Relaxed structures: Sn3Ge9Si2

One point defect at a time was put into Sn3Ge9Si2: Sn-on-Ge antisite (site 5 of 9); Ge vacancy (site 8 of 9); Si-on-Sn antisite (site 1 of 3). The perfect cell has 28 atoms. Its lattice was held, and the atoms relaxed.

Sn3Ge9Si2 (P1), relaxed in r2SCAN:
28
Lattice="-1.1548 4.1186 5.7138 1.1548 4.1186 -5.7138 -14.7428 2.0593 -0.004" pbc="T T T"
Ge -13.448 6.177 -5.667
Ge -5.644 6.178 -4.031
Sn -9.834 4.118 -3.527
Sn -1.407 6.178 -3.224
Si -5.88 4.119 -2.719
Si -12.201 4.118 -2.456
Si -12.201 8.237 -2.456
Ge -1.629 4.119 -1.651
Ge -8.011 4.119 -1.612
Ge -8.011 8.237 -1.612
Ge -12.422 6.178 -1.133
Sn -4.125 4.119 -0.801
Sn -4.125 8.238 -0.801
Ge -8.351 2.06 -0.25
Ge -8.351 6.178 -0.25
Ge -14.603 6.177 0.047
Ge -10.665 2.059 0.609
Ge -10.665 6.178 0.609
Ge -4.528 2.06 0.737
Ge -4.528 6.179 0.737
Ge -14.89 4.118 1.41
Ge -14.89 8.237 1.41
Ge -6.798 6.178 1.683
Sn -10.989 4.118 2.187
Sn -2.562 6.178 2.49
Si -7.035 4.119 2.995
Ge -2.783 4.119 4.063
Ge -13.577 6.178 4.581

Sn3Ge9Si2 (P1), relaxed in PBEsol:
28
Lattice="-1.1532 4.1117 5.7096 1.1532 4.1117 -5.7096 -14.7223 2.0558 -0.0038" pbc="T T T"
Ge -13.424 6.167 -5.662
Ge -5.641 6.167 -4.026
Sn -9.821 4.111 -3.521
Sn -1.404 6.167 -3.23
Si -5.872 4.112 -2.717
Si -12.182 4.111 -2.453
Si -12.182 8.223 -2.453
Ge -8 4.112 -1.608
Ge -1.625 4.112 -1.647
Ge -8 8.223 -1.608
Ge -12.403 6.168 -1.134
Sn -4.118 4.113 -0.807
Sn -4.118 8.224 -0.807
Ge -8.341 2.056 -0.249
Ge -8.341 6.168 -0.249
Ge -14.578 6.167 0.048
Ge -10.652 2.055 0.61
Ge -10.652 6.167 0.61
Ge -4.527 2.057 0.738
Ge -4.527 6.169 0.738
Ge -14.867 4.111 1.409
Ge -14.867 8.223 1.409
Ge -6.795 6.167 1.684
Sn -10.974 4.111 2.188
Sn -2.557 6.167 2.48
Si -7.025 4.112 2.993
Ge -2.778 4.112 4.062
Ge -13.556 6.168 4.575

A neutral Sn-on-Ge antisite (site 5 of 9) in Sn3Ge9Si2 (P1), 28-atom cell, relaxed in r2SCAN:
28
Lattice="-1.1548 4.1186 5.7138 1.1548 4.1186 -5.7138 -14.7428 2.0593 -0.004" pbc="T T T"
Ge -13.43 6.178 -5.667
Ge -5.612 6.179 -4.023
Sn -9.835 4.119 -3.518
Sn -1.427 6.174 -3.235
Si -5.876 4.12 -2.709
Si -12.205 4.119 -2.46
Si -12.273 8.237 -2.467
Ge -1.631 4.12 -1.658
Ge -8.012 4.119 -1.599
Sn -8.015 8.237 -1.607
Ge -12.442 6.183 -1.146
Sn -4.12 4.12 -0.799
Sn -4.046 8.237 -0.796
Ge -8.374 2.149 -0.174
Ge -8.374 6.089 -0.172
Ge -14.613 6.177 0.043
Ge -10.698 2.061 0.61
Ge -10.705 6.175 0.61
Ge -4.523 2.048 0.716
Ge -4.504 6.19 0.725
Ge -14.931 4.116 1.39
Ge -14.886 8.239 1.402
Ge -6.758 6.177 1.692
Sn -11.117 4.117 2.13
Sn -2.55 6.181 2.487
Si -6.884 4.118 2.972
Ge -2.733 4.116 4.05
Ge -13.58 6.173 4.567

A neutral Sn-on-Ge antisite (site 5 of 9) in Sn3Ge9Si2 (P1), 28-atom cell, relaxed in PBEsol:
28
Lattice="-1.1532 4.1117 5.7096 1.1532 4.1117 -5.7096 -14.7223 2.0558 -0.0038" pbc="T T T"
Ge -13.403 6.167 -5.66
Ge -5.611 6.166 -4.017
Sn -9.821 4.112 -3.512
Sn -1.428 6.163 -3.24
Si -5.867 4.113 -2.706
Si -12.186 4.112 -2.456
Si -12.259 8.223 -2.463
Ge -1.627 4.114 -1.654
Ge -8 4.113 -1.598
Sn -8.003 8.223 -1.606
Ge -12.423 6.172 -1.147
Sn -4.113 4.113 -0.804
Sn -4.034 8.223 -0.801
Ge -8.364 2.146 -0.173
Ge -8.365 6.079 -0.17
Ge -14.588 6.166 0.045
Ge -10.685 2.056 0.61
Ge -10.693 6.167 0.61
Ge -4.523 2.044 0.716
Ge -4.502 6.18 0.726
Ge -14.911 4.109 1.388
Ge -14.863 8.225 1.402
Ge -6.754 6.168 1.693
Sn -11.105 4.11 2.131
Sn -2.546 6.171 2.478
Si -6.871 4.111 2.971
Ge -2.723 4.109 4.048
Ge -13.558 6.164 4.561

A neutral Ge vacancy (site 8 of 9) in Sn3Ge9Si2 (P1), 28-atom cell, relaxed in r2SCAN:
27
Lattice="-1.1548 4.1186 5.7138 1.1548 4.1186 -5.7138 -14.7428 2.0593 -0.004" pbc="T T T"
Ge -5.6 6.182 -3.941
Sn -9.868 4.124 -3.519
Sn -1.399 6.176 -3.183
Si -12.321 4.121 -2.553
Si -5.803 4.152 -2.587
Ge -1.689 3.968 -1.802
Ge -8.001 4.132 -1.562
Ge -7.954 8.227 -1.537
Ge -12.395 6.165 -1.148
Sn -4.036 4.293 -0.596
Sn -4.028 8.063 -0.593
Ge -8.319 2.063 -0.187
Ge -14.665 2.099 -0.056
Ge -8.178 6.176 -0.1
Ge -14.65 6.138 -0.048
Ge -10.669 2.07 0.6
Ge -10.593 6.169 0.629
Ge -4.5 2.059 0.761
Ge -0.371 6.179 1.289
Ge -14.894 4.115 1.38
Ge -6.428 6.18 1.847
Sn -3.166 6.174 1.905
Sn -10.941 4.113 2.234
Si -6.933 4.089 3.135
Si -13.345 4.115 3.237
Ge -2.85 4.263 3.911
Ge -13.591 6.19 4.545

A neutral Ge vacancy (site 8 of 9) in Sn3Ge9Si2 (P1), 28-atom cell, relaxed in PBEsol:
27
Lattice="-1.1532 4.1117 5.7096 1.1532 4.1117 -5.7096 -14.7223 2.0558 -0.0038" pbc="T T T"
Ge -5.58 6.172 -3.944
Sn -9.859 4.115 -3.516
Sn -1.411 6.166 -3.185
Si -5.779 4.135 -2.608
Si -12.311 4.114 -2.547
Ge -1.71 3.971 -1.776
Ge -7.98 4.121 -1.578
Ge -7.929 8.218 -1.55
Ge -12.373 6.155 -1.143
Sn -4.066 4.356 -0.577
Sn -4.055 7.98 -0.571
Ge -8.299 2.061 -0.191
Ge -8.137 6.165 -0.113
Ge -14.655 2.087 -0.047
Ge -14.634 6.135 -0.038
Ge -10.652 2.065 0.595
Ge -10.559 6.158 0.62
Ge -4.489 2.057 0.72
Ge -0.389 6.168 1.307
Ge -14.881 4.107 1.383
Ge -6.36 6.168 1.812
Sn -3.172 6.168 1.956
Sn -10.924 4.107 2.231
Si -6.905 4.09 3.113
Si -13.327 4.108 3.235
Ge -2.871 4.249 3.929
Ge -13.577 6.177 4.543

A neutral Si-on-Sn antisite (site 1 of 3) in Sn3Ge9Si2 (P1), 28-atom cell, relaxed in r2SCAN:
28
Lattice="-1.1548 4.1186 5.7138 1.1548 4.1186 -5.7138 -14.7428 2.0593 -0.004" pbc="T T T"
Ge -13.435 6.167 -5.687
Ge -5.648 6.17 -4.053
Sn -9.835 4.118 -3.519
Sn -1.349 6.176 -3.231
Si -5.889 4.12 -2.722
Si -12.191 4.119 -2.445
Ge -1.613 4.12 -1.652
Ge -8.02 4.12 -1.605
Ge -12.364 6.175 -1.119
Sn -4.119 4.121 -0.811
Sn -4.176 8.236 -0.827
Ge -8.401 2.065 -0.255
Ge -8.409 6.173 -0.255
Ge -14.569 6.188 0.034
Ge -4.506 2.06 0.739
Ge -10.691 2.176 0.724
Ge -10.691 6.059 0.725
Ge -4.542 6.178 0.733
Ge -14.796 4.118 1.419
Ge -14.879 8.237 1.412
Ge -6.824 6.186 1.662
Si -10.997 4.118 2.189
Sn -2.561 6.18 2.479
Si -7.126 4.119 2.973
Si -13.168 4.117 3.229
Ge -9.333 4.118 4.009
Ge -2.805 4.118 4.055
Ge -13.528 6.181 4.593

A neutral Si-on-Sn antisite (site 1 of 3) in Sn3Ge9Si2 (P1), 28-atom cell, relaxed in PBEsol:
28
Lattice="-1.1532 4.1117 5.7096 1.1532 4.1117 -5.7096 -14.7223 2.0558 -0.0038" pbc="T T T"
Ge -13.413 6.157 -5.684
Ge -5.644 6.16 -4.048
Sn -9.82 4.111 -3.516
Sn -1.342 6.166 -3.236
Si -5.881 4.113 -2.719
Si -12.172 4.112 -2.441
Ge -8.008 4.113 -1.601
Ge -1.609 4.112 -1.648
Ge -12.343 6.166 -1.12
Sn -4.112 4.114 -0.817
Sn -4.173 8.222 -0.834
Ge -8.391 2.06 -0.254
Ge -8.4 6.164 -0.255
Ge -14.543 6.177 0.035
Ge -4.501 2.057 0.742
Ge -10.678 2.174 0.726
Ge -10.678 6.047 0.727
Ge -4.54 6.168 0.734
Ge -14.768 4.111 1.42
Ge -14.856 8.223 1.411
Ge -6.82 6.176 1.662
Si -10.982 4.111 2.19
Sn -2.557 6.169 2.47
Si -7.121 4.112 2.971
Si -13.145 4.11 3.23
Ge -9.324 4.111 4.008
Ge -2.803 4.111 4.054
Ge -13.506 6.169 4.587
